Crystal record: Eu2Rh3Pb5 (Cmc21)

The starting structure is that of Ho2Rh3Sn5 (Cmc21), with Ho replaced by Eu, and Sn replaced by Pb.

Method
VASP relaxed the atoms and the lattice in PBE+U, with PBE PAW potentials (Rh_pv, Eu, Pb_d), a 520 eV cutoff, Gaussian smearing of 0.1 eV, U = 6 eV on Eu f and 6×4×6 k-points along the computed cell's own vectors. The spins are collinear and spin–orbit coupling is left out, so no moment has an orbital part. An atom's moment is the part within a sphere round it, so the atoms' moments needn't add up to the cell's. In a test, a search of spin orders like the one below ended with antiparallel spins for three in four known antiferromagnets, and with parallel ones for seven in eight ferromagnets.

Computing times, on virtual CPUs of a shared Intel Xeon server
Method | k-points | Work | Runs | Total CPU time
PBE+U (VASP) | 6×4×6 | 1 cell of 20 atoms, relaxed | 5 | 160 h
A total includes any relaxation, mostly from another method's geometry, and further runs for band edges, spin states, other properties or references, whose cells and meshes can differ.

The PBE+U formation energy is against the pure elements, each relaxed by the same method, and has no fitted corrections. In a test on known compounds, such values lay typically 0.05 eV per atom from measured enthalpies, and over 0.18 in one case of ten. It doesn't show whether the crystal is stable against other compounds.

Structure
The crystal is orthorhombic (Cmc21). Its 20-atom cell in extended XYZ format, in Å:
20
Lattice="4.6695 0 0 0 0 7.585 2.3347 -13.9294 0" pbc="T T T"
Rh 4.669 -1.363 7.479
Rh 2.335 -12.566 3.687
Rh 2.335 -7.693 5.508
Rh 4.669 -6.236 1.716
Rh 4.669 -10.993 0.214
Rh 2.335 -2.936 4.006
Eu 4.669 -4.816 5.558
Eu 2.335 -9.113 1.766
Eu 4.669 -13.253 5.872
Eu 2.335 -0.676 2.079
Pb 2.335 -10.487 5.766
Pb 4.669 -3.442 1.973
Pb 2.335 -5.687 3.352
Pb 4.669 -8.242 7.145
Pb 2.335 -2.659 6.82
Pb 4.669 -11.27 3.028
Pb 2.335 -12.569 0.789
Pb 4.669 -1.361 4.582
Pb 4.669 -8.075 3.939
Pb 2.335 -5.854 0.146

Spin moments in μB, in the same order of atoms:
PBE+U: −0.04 −0.04 −0.02 −0.02 −0.03 −0.03 6.74 6.74 6.74 6.74 0.00 0.00 0.00 0.00 0.01 0.01 0.00 0.00 0.00 0.00

Results
Net spin moment of the 20-atom cell: PBE+U gives 28.42 μB
Formation energy: PBE+U gives −0.304 eV/atom
Volume: PBE+U gives 24.67 Å³ per atom

In PBE+U the state given has parallel spins, and no gap or one of under 0.1 eV. Its spins started with sizes of 7 μB on Eu. The crystal was first relaxed from a start with parallel spins, and two other patterns of signs were then tried at that geometry. The first state is the one given. The nearest other had antiparallel spins that don't cancel, with a net moment of 14.22 μB for this cell, and lay within 1 meV per atom of Eu of it, above or below. So small a difference leaves the true order open. The relaxation kept the symmetry of the atoms and their starting spins. Any distortions of under 0.02 Å were then averaged out.